Relaxed structures: BaTeSe2

In BaTeSe2, a fraction x of the Se atoms was replaced by S. Every composition used one cell of 16 atoms with 8 of these sites, and the atoms and the lattice relaxed.

BaTeSe2 (P4mm), relaxed in r2SCAN (VASP):
{"group": "P4mm", "cell": {"a": 5.417, "c": 4.339}, "sites": [["Ba", "1a", 0, 0, 0.0007], ["Se", "2c", 0, 0.5, 0.4971], ["Te", "1b", 0.5, 0.5, 0.65]]}

Ba2Te2Se3S (Amm2), relaxed in r2SCAN (VASP):
{"group": "Amm2", "cell": {"a": 5.381, "b": 10.685, "c": 8.636}, "sites": [["Ba", "2b", 0.5, 0, 0.0038], ["Ba", "2b", 0.5, 0, 0.4993], ["S", "2a", 0, 0, 0.25], ["Se", "2a", 0, 0, 0.7531], ["Se", "4e", 0.5, 0.2477, 0.2465], ["Te", "4d", 0, 0.2429, 0.3228]]}

Ba2Te2Se3S (Amm2), relaxed in PBEsol (GPAW):
{"group": "Amm2", "cell": {"a": 5.306, "b": 10.579, "c": 8.457}, "sites": [["Ba", "2b", 0.5, 0, 0.0025], ["Ba", "2b", 0.5, 0, 0.497], ["S", "2a", 0, 0, 0.2504], ["Se", "2a", 0, 0, 0.7524], ["Se", "4e", 0.5, 0.2485, 0.2444], ["Te", "4d", 0, 0.2433, 0.3269]]}

BaTeSeS (Pmm2), relaxed in r2SCAN (VASP):
{"group": "Pmm2", "cell": {"a": 5.283, "b": 5.329, "c": 4.297}, "sites": [["Ba", "1a", 0, 0, 0.0019], ["S", "1b", 0, 0.5, 0.5134], ["Se", "1c", 0.5, 0, 0.4862], ["Te", "1d", 0.5, 0.5, 0.6433]]}

BaTeSeS (Pmm2), relaxed in PBEsol (GPAW):
{"group": "Pmm2", "cell": {"a": 5.232, "b": 5.256, "c": 4.21}, "sites": [["Ba", "1a", 0, 0, 0.9986], ["S", "1b", 0, 0.5, 0.513], ["Se", "1c", 0.5, 0, 0.4822], ["Te", "1d", 0.5, 0.5, 0.651]]}

Ba2Te2SeS3 (Amm2), relaxed in r2SCAN (VASP):
{"group": "Amm2", "cell": {"a": 5.219, "b": 10.555, "c": 8.533}, "sites": [["Ba", "2b", 0.5, 0, 0.0009], ["Ba", "2b", 0.5, 0, 0.5081], ["S", "2a", 0, 0, 0.7461], ["S", "4e", 0.5, 0.2465, 0.7514], ["Se", "2a", 0, 0, 0.2496], ["Te", "4d", 0, 0.2433, 0.8186]]}

Ba2Te2SeS3 (Amm2), relaxed in PBEsol (GPAW):
{"group": "Amm2", "cell": {"a": 5.168, "b": 10.413, "c": 8.361}, "sites": [["Ba", "2b", 0.5, 0, 0.5065], ["Ba", "2b", 0.5, 0, 0.9991], ["S", "2a", 0, 0, 0.7443], ["S", "4e", 0.5, 0.2471, 0.7512], ["Se", "2a", 0, 0, 0.2477], ["Te", "4d", 0, 0.2434, 0.8224]]}

BaTeS2 (P4mm), relaxed in r2SCAN (VASP):
{"group": "P4mm", "cell": {"a": 5.19, "c": 4.234}, "sites": [["Ba", "1b", 0.5, 0.5, 0.988], ["S", "2c", 0, 0.5, 0.5003], ["Te", "1a", 0, 0, 0.3666]]}

BaTeS2 (P4mm), relaxed in PBEsol (GPAW):
{"group": "P4mm", "cell": {"a": 5.131, "c": 4.151}, "sites": [["Ba", "1a", 0, 0, 0.9909], ["S", "2c", 0, 0.5, 0.5023], ["Te", "1b", 0.5, 0.5, 0.3597]]}
